Relaxed structures: WO2

The amount of N in WO2 was varied, by putting it in place of one O atom in cells of 24, 12 and 6 atoms. In each cell the atoms and the lattice relaxed.

WO2 (P42/mnm), relaxed in PBE (CP2K):
{"group": "P4_2/mnm", "cell": {"a": 4.973, "c": 2.699}, "sites": [["O", "4f", 0.2194, 0.7806, 0.5], ["W", "2a", 0, 0, 0]]}

N substituting for O in WO2 (P42/mnm), 6.25% N, relaxed in r2SCAN (VASP):
{"group": "Imm2", "cell": {"a": 7.007, "b": 10.961, "c": 6.991}, "sites": [["N", "2a", 0, 0, 0.7232], ["O", "2a", 0, 0, 0.2795], ["O", "2b", 0, 0.5, 0.275], ["O", "2b", 0, 0.5, 0.7253], ["O", "4d", 0, 0.2522, 0.7108], ["O", "4d", 0, 0.2541, 0.2872], ["O", "8e", 0.2164, 0.1255, 0.0015], ["O", "8e", 0.2179, 0.3753, 0.9991], ["W", "2a", 0, 0, 0.9908], ["W", "2b", 0, 0.5, 0.999], ["W", "4d", 0, 0.1131, 0.5027], ["W", "4d", 0, 0.2514, 0.0016], ["W", "4d", 0, 0.3862, 0.5001]]}

N substituting for O in WO2 (P42/mnm), 6.25% N, relaxed in PBEsol (VASP):
{"group": "Imm2", "cell": {"a": 6.991, "b": 10.898, "c": 6.98}, "sites": [["N", "2a", 0, 0, 0.2783], ["O", "2a", 0, 0, 0.7192], ["O", "2b", 0, 0.5, 0.2762], ["O", "2b", 0, 0.5, 0.7235], ["O", "4d", 0, 0.2519, 0.2879], ["O", "4d", 0, 0.2539, 0.7136], ["O", "8e", 0.2169, 0.1255, 0.9991], ["O", "8e", 0.2176, 0.3749, 0.001], ["W", "2a", 0, 0, 0.0077], ["W", "2b", 0, 0.5, 0.0006], ["W", "4d", 0, 0.115, 0.4971], ["W", "4d", 0, 0.2508, 0.9986], ["W", "4d", 0, 0.3841, 0.4998]]}

N substituting for O in WO2 (P42/mnm), 6.25% N, relaxed in PBE (CP2K):
{"group": "Imm2", "cell": {"a": 7.003, "b": 10.995, "c": 6.987}, "sites": [["N", "2a", 0, 0, 0.278], ["O", "2a", 0, 0, 0.719], ["O", "2b", 0, 0.5, 0.2758], ["O", "2b", 0, 0.5, 0.724], ["O", "4d", 0, 0.252, 0.2898], ["O", "4d", 0, 0.2541, 0.7122], ["O", "8e", 0.216, 0.1254, 0.999], ["O", "8e", 0.2171, 0.3751, 0.0008], ["W", "2a", 0, 0, 0.0085], ["W", "2b", 0, 0.5, 0.0009], ["W", "4d", 0, 0.1137, 0.497], ["W", "4d", 0, 0.2511, 0.9983], ["W", "4d", 0, 0.3853, 0.4999]]}

N substituting for O in WO2 (P42/mnm), 12.5% N, relaxed in r2SCAN (VASP):
12
Lattice="0 0 5.5432 4.931 -0.008 2.7716 -0.008 4.931 2.7716" pbc="T T T"
O 1.43 1.43 2.772
O 3.859 1.05 4.185
O 1.05 3.859 4.185
W 2.451 2.451 4.299
W 0.052 0.052 5.543
N 1.365 1.365 5.543
O 3.549 3.549 5.543
W 2.451 2.451 6.787
O 3.859 1.05 6.902
O 1.05 3.859 6.902
O 3.503 3.503 8.315
W 4.917 4.917 8.315

N substituting for O in WO2 (P42/mnm), 12.5% N, relaxed in PBEsol (VASP):
12
Lattice="0 0 5.5036 4.9243 -0.005 2.7518 -0.005 4.9243 2.7518" pbc="T T T"
O 1.421 1.421 2.752
O 3.859 1.056 4.149
O 1.056 3.859 4.149
W 2.447 2.447 4.248
W 0.042 0.042 5.504
N 1.371 1.371 5.504
O 3.541 3.541 5.504
W 2.447 2.447 6.759
O 3.859 1.056 6.858
O 1.056 3.859 6.858
O 3.504 3.504 8.255
W 4.912 4.912 8.255

N substituting for O in WO2 (P42/mnm), 12.5% N, relaxed in PBE (CP2K):
12
Lattice="0 0 5.5533 4.9307 -0.009 2.7766 -0.009 4.9307 2.7766" pbc="T T T"
O 1.432 1.432 2.777
O 3.865 1.049 4.192
O 1.049 3.865 4.192
W 2.449 2.449 4.3
W 0.046 0.046 5.553
N 1.369 1.369 5.553
O 3.543 3.543 5.553
W 2.449 2.449 6.806
O 3.865 1.049 6.914
O 1.049 3.865 6.914
O 3.498 3.498 8.33
W 4.914 4.914 8.33

N substituting for O in WO2 (P42/mnm), 25% N, relaxed in r2SCAN (VASP):
6
Lattice="0 0 2.7849 4.9132 -0.0168 0 -0.0168 4.9132 0" pbc="T T T"
W 0.05 0.05 0
N 1.395 1.395 0
O 3.483 3.483 0
O 3.855 1.033 1.392
W 2.425 2.425 1.392
O 1.033 3.855 1.392

N substituting for O in WO2 (P42/mnm), 25% N, relaxed in PBEsol (VASP):
6
Lattice="0 0 2.7698 4.9065 -0.0146 0 -0.0146 4.9065 0" pbc="T T T"
W 0.043 0.043 0
N 1.394 1.394 0
O 3.481 3.481 0
O 3.855 1.037 1.385
W 2.421 2.421 1.385
O 1.037 3.855 1.385

N substituting for O in WO2 (P42/mnm), 25% N, relaxed in WC (GPAW):
6
Lattice="0 0 2.7689 4.8995 -0.0122 0 -0.0122 4.8995 0" pbc="T T T"
W 0.045 0.045 0
N 1.393 1.393 0
O 3.476 3.476 0
O 3.849 1.035 1.384
W 2.42 2.42 1.384
O 1.035 3.849 1.384

N substituting for O in WO2 (P42/mnm), 25% N, relaxed in PBE (CP2K):
6
Lattice="0 0 2.7893 4.9153 -0.0175 0 -0.0175 4.9153 0" pbc="T T T"
W 0.049 0.049 0
N 1.399 1.399 0
O 3.479 3.479 0
O 3.862 1.03 1.395
W 2.425 2.425 1.395
O 1.03 3.862 1.395
